Relaxed structures: Ca5Zn2Al

In Ca5Zn2Al, one Zn atom in 8 was replaced by Sn or Hg. All runs used one cell of 32 atoms, in which the atoms and the lattice relaxed.

Ca5Zn2Al (Fmmm), relaxed in r2SCAN:
{"group": "Fmmm", "cell": {"a": 11.114, "b": 11.117, "c": 15.453}, "sites": [["Al", "8f", 0.25, 0.25, 0.25], ["Ca", "8e", 0.25, 0.25, 0], ["Ca", "16m", 0, 0.1772, 0.3536], ["Ca", "16n", 0.1771, 0, 0.1465], ["Zn", "8g", 0.11, 0, 0.5], ["Zn", "8h", 0, 0.1102, 0]]}

Ca5Zn2Al (Fmmm), relaxed in PBEsol:
{"group": "Fmmm", "cell": {"a": 11.011, "b": 11.012, "c": 15.165}, "sites": [["Al", "8f", 0.25, 0.25, 0.25], ["Ca", "8e", 0.25, 0.25, 0], ["Ca", "16m", 0, 0.1751, 0.1468], ["Ca", "16n", 0.1754, 0, 0.3533], ["Zn", "8g", 0.1126, 0, 0], ["Zn", "8h", 0, 0.1123, 0.5]]}

Ca5Zn2Al (Fmmm), relaxed in HSE06:
{"group": "Fmmm", "cell": {"a": 11.182, "b": 11.182, "c": 15.71}, "sites": [["Al", "8f", 0.25, 0.25, 0.25], ["Ca", "8e", 0.25, 0.25, 0], ["Ca", "16m", 0, 0.1776, 0.1477], ["Ca", "16n", 0.1777, 0, 0.3523], ["Zn", "8g", 0.1111, 0, 0], ["Zn", "8h", 0, 0.1108, 0.5]]}

Sn substituting for Zn in Ca5Zn2Al (Fmmm), 1 in 8, relaxed in r2SCAN:
{"group": "Cmm2", "cell": {"a": 11.187, "b": 15.245, "c": 11.293}, "sites": [["Al", "4c", 0.25, 0.25, 0], ["Al", "4c", 0.25, 0.25, 0.5], ["Ca", "4d", 0.2485, 0, 0.9993], ["Ca", "4d", 0.2496, 0, 0.502], ["Ca", "4e", 0, 0.1463, 0.0736], ["Ca", "4e", 0, 0.1466, 0.4259], ["Ca", "4e", 0, 0.3543, 0.9253], ["Ca", "4e", 0, 0.3546, 0.575], ["Ca", "8f", 0.1762, 0.3548, 0.2483], ["Ca", "8f", 0.1766, 0.1462, 0.7507], ["Sn", "2b", 0, 0.5, 0.1316], ["Zn", "2a", 0, 0, 0.6402], ["Zn", "2a", 0, 0, 0.8589], ["Zn", "2b", 0, 0.5, 0.3706], ["Zn", "4d", 0.109, 0, 0.252], ["Zn", "4d", 0.1107, 0.5, 0.7483]]}

Sn substituting for Zn in Ca5Zn2Al (Fmmm), 1 in 8, relaxed in PBEsol:
{"group": "Cmm2", "cell": {"a": 11.081, "b": 15.014, "c": 11.147}, "sites": [["Al", "4c", 0.25, 0.25, 0.5003], ["Al", "4c", 0.25, 0.25, 0.9999], ["Ca", "4d", 0.248, 0, 0.9994], ["Ca", "4d", 0.2498, 0, 0.5014], ["Ca", "4e", 0, 0.1465, 0.4245], ["Ca", "4e", 0, 0.1468, 0.0755], ["Ca", "4e", 0, 0.3532, 0.9229], ["Ca", "4e", 0, 0.3535, 0.5766], ["Ca", "8f", 0.1747, 0.354, 0.2488], ["Ca", "8f", 0.1747, 0.1466, 0.7504], ["Sn", "2b", 0, 0.5, 0.1299], ["Zn", "2a", 0, 0, 0.6375], ["Zn", "2a", 0, 0, 0.8616], ["Zn", "2b", 0, 0.5, 0.3727], ["Zn", "4d", 0.1113, 0, 0.2514], ["Zn", "4d", 0.1131, 0.5, 0.7486]]}

Sn substituting for Zn in Ca5Zn2Al (Fmmm), 1 in 8, relaxed in HSE06:
{"group": "Cmm2", "cell": {"a": 11.246, "b": 15.505, "c": 11.334}, "sites": [["Al", "4c", 0.25, 0.25, 0], ["Al", "4c", 0.25, 0.25, 0.4994], ["Ca", "4d", 0.2488, 0, 0.9995], ["Ca", "4d", 0.249, 0, 0.5019], ["Ca", "4e", 0, 0.1475, 0.0726], ["Ca", "4e", 0, 0.148, 0.426], ["Ca", "4e", 0, 0.3528, 0.5752], ["Ca", "4e", 0, 0.3533, 0.927], ["Ca", "8f", 0.1762, 0.3536, 0.2475], ["Ca", "8f", 0.1766, 0.1476, 0.7508], ["Sn", "2b", 0, 0.5, 0.1318], ["Zn", "2a", 0, 0, 0.6393], ["Zn", "2a", 0, 0, 0.8597], ["Zn", "2b", 0, 0.5, 0.372], ["Zn", "4d", 0.1097, 0, 0.2519], ["Zn", "4d", 0.112, 0.5, 0.7486]]}

Hg substituting for Zn in Ca5Zn2Al (Fmmm), 1 in 8, relaxed in r2SCAN:
{"group": "Cmm2", "cell": {"a": 11.137, "b": 15.454, "c": 11.15}, "sites": [["Al", "4c", 0.25, 0.25, 0.5], ["Al", "4c", 0.25, 0.25, 0.9998], ["Ca", "4d", 0.2484, 0, 0.9984], ["Ca", "4d", 0.2489, 0, 0.5011], ["Ca", "4e", 0, 0.1466, 0.4269], ["Ca", "4e", 0, 0.1467, 0.0731], ["Ca", "4e", 0, 0.3529, 0.9254], ["Ca", "4e", 0, 0.3534, 0.5738], ["Ca", "8f", 0.1767, 0.1467, 0.7499], ["Ca", "8f", 0.1781, 0.3536, 0.2505], ["Hg", "2b", 0, 0.5, 0.1332], ["Zn", "2a", 0, 0, 0.64], ["Zn", "2a", 0, 0, 0.8595], ["Zn", "2b", 0, 0.5, 0.3691], ["Zn", "4d", 0.1097, 0, 0.2501], ["Zn", "4d", 0.1101, 0.5, 0.7497]]}

Hg substituting for Zn in Ca5Zn2Al (Fmmm), 1 in 8, relaxed in PBEsol:
{"group": "Cmm2", "cell": {"a": 11.041, "b": 15.149, "c": 11.053}, "sites": [["Al", "4c", 0.25, 0.25, 0.5001], ["Al", "4c", 0.25, 0.25, 0.9999], ["Ca", "4d", 0.2481, 0, 0.9983], ["Ca", "4d", 0.2489, 0, 0.501], ["Ca", "4e", 0, 0.1468, 0.425], ["Ca", "4e", 0, 0.1469, 0.0751], ["Ca", "4e", 0, 0.3524, 0.9228], ["Ca", "4e", 0, 0.353, 0.5756], ["Ca", "8f", 0.1746, 0.147, 0.7499], ["Ca", "8f", 0.176, 0.3534, 0.2507], ["Hg", "2b", 0, 0.5, 0.131], ["Zn", "2a", 0, 0, 0.6376], ["Zn", "2a", 0, 0, 0.8619], ["Zn", "2b", 0, 0.5, 0.3718], ["Zn", "4d", 0.112, 0, 0.2501], ["Zn", "4d", 0.1125, 0.5, 0.7496]]}

Hg substituting for Zn in Ca5Zn2Al (Fmmm), 1 in 8, relaxed in HSE06:
{"group": "Cmm2", "cell": {"a": 11.199, "b": 15.724, "c": 11.208}, "sites": [["Al", "4c", 0.25, 0.25, 0.4999], ["Al", "4c", 0.25, 0.25, 0.9997], ["Ca", "4d", 0.2489, 0, 0.5009], ["Ca", "4d", 0.2489, 0, 0.9989], ["Ca", "4e", 0, 0.1479, 0.0722], ["Ca", "4e", 0, 0.1479, 0.4274], ["Ca", "4e", 0, 0.352, 0.5734], ["Ca", "4e", 0, 0.352, 0.9268], ["Ca", "8f", 0.1774, 0.1479, 0.75], ["Ca", "8f", 0.1784, 0.3523, 0.2501], ["Hg", "2b", 0, 0.5, 0.1337], ["Zn", "2a", 0, 0, 0.6391], ["Zn", "2a", 0, 0, 0.8605], ["Zn", "2b", 0, 0.5, 0.369], ["Zn", "4d", 0.1106, 0, 0.25], ["Zn", "4d", 0.1109, 0.5, 0.7496]]}
